Trigonal PtHg2GaPb2 from first principles

The starting structure is that of PtIn2 (Fm-3m), with In replaced by equal parts of Hg and Pb and half of the Pt replaced by Ga in one ordered arrangement.

Structure relaxed by PBE in a DFT program. Relaxed separately: the machine-learned potential SevenNet-0.

Computing times, on virtual CPUs of a shared Intel Xeon (Granite Rapids) server
Method | k-points | One run
PBE | 10×10×10 | 2.2 min on 2 CPUs
r2SCAN | 10×10×10 | 3.4 min on 1 CPU
SevenNet-0 | n/a | under 1 s on 1 CPU
One run is the wall time to compute the 6-atom cell from scratch, at fixed geometry with those k-points, plus any analysis of its bands, orbitals and charges, which differs between methods.

The density of states is a broadened average over interpolated bands, and can be 20% or more from the value at the Fermi level itself.

Property | Method and value
Formation energy (eV/atom) | PBE gives −0.049, SevenNet-0 gives −0.083
Volume per atom (Å³) | PBE gives 26.36, SevenNet-0 gives 26.73
Bulk modulus (GPa) | SevenNet-0 gives 36
Density of states at E_F (states/eV per atom) | PBE gives 0.38
Highest phonon at Γ (cm⁻¹) | PBE gives 114, SevenNet-0 gives 108

It has no band gap in PBE.

At 0 K, PBE finds no imaginary vibration at the zone centre, though SevenNet-0 finds a vibration that is very soft or unstable.

The crystal is trigonal (R-3m). Its primitive cell in extended XYZ format, in Å:
6
Lattice="4.7267 0 0 -2.3634 -4.0935 0 0 2.729 -8.174" pbc="T T T"
Ga 2.363 1.364 -4.087
Pt 0 0 0
Hg 2.363 -1.364 -5.159
Hg 0 0 -3.015
Pb 2.363 1.364 -7.147
Pb 0 -2.729 -1.027